Relaxed structures: Na2MgZnAs2

In strained Na2MgZnAs2, one Zn atom in 4 was replaced by Al or Ag. All runs used one cell of 24 atoms, in which the atoms and the lattice normal to the strained plane relaxed.

Al substituting for Zn in Na2MgZnAs2 (P-4m2), under -2% of biaxial strain in the (001) plane, 1 in 4, relaxed in PBEsol (VASP):
{"group": "I-4m2", "cell": {"a": 8.276, "c": 14.532}, "sites": [["Al", "2a", 0, 0, 0], ["As", "8i", 0, 0.2469, 0.1078], ["As", "8i", 0, 0.2482, 0.6118], ["Mg", "8g", 0.2458, 0.2458, 0.5], ["Na", "8i", 0, 0.2515, 0.3191], ["Na", "8i", 0, 0.2526, 0.82], ["Zn", "2b", 0, 0, 0.5], ["Zn", "4f", 0, 0.5, 0.5036]]}

Ag substituting for Zn in Na2MgZnAs2 (P-4m2), under -2% of biaxial strain in the (001) plane, 1 in 4, relaxed in PBEsol (VASP):
{"group": "I-4m2", "cell": {"a": 8.276, "c": 14.53}, "sites": [["Ag", "2a", 0, 0, 0], ["As", "8i", 0, 0.2515, 0.6085], ["As", "8i", 0, 0.2583, 0.1149], ["Mg", "8g", 0.2458, 0.2458, 0], ["Na", "8i", 0, 0.2487, 0.8202], ["Na", "8i", 0, 0.2488, 0.3209], ["Zn", "2b", 0, 0, 0.5], ["Zn", "4f", 0, 0.5, 0.0012]]}
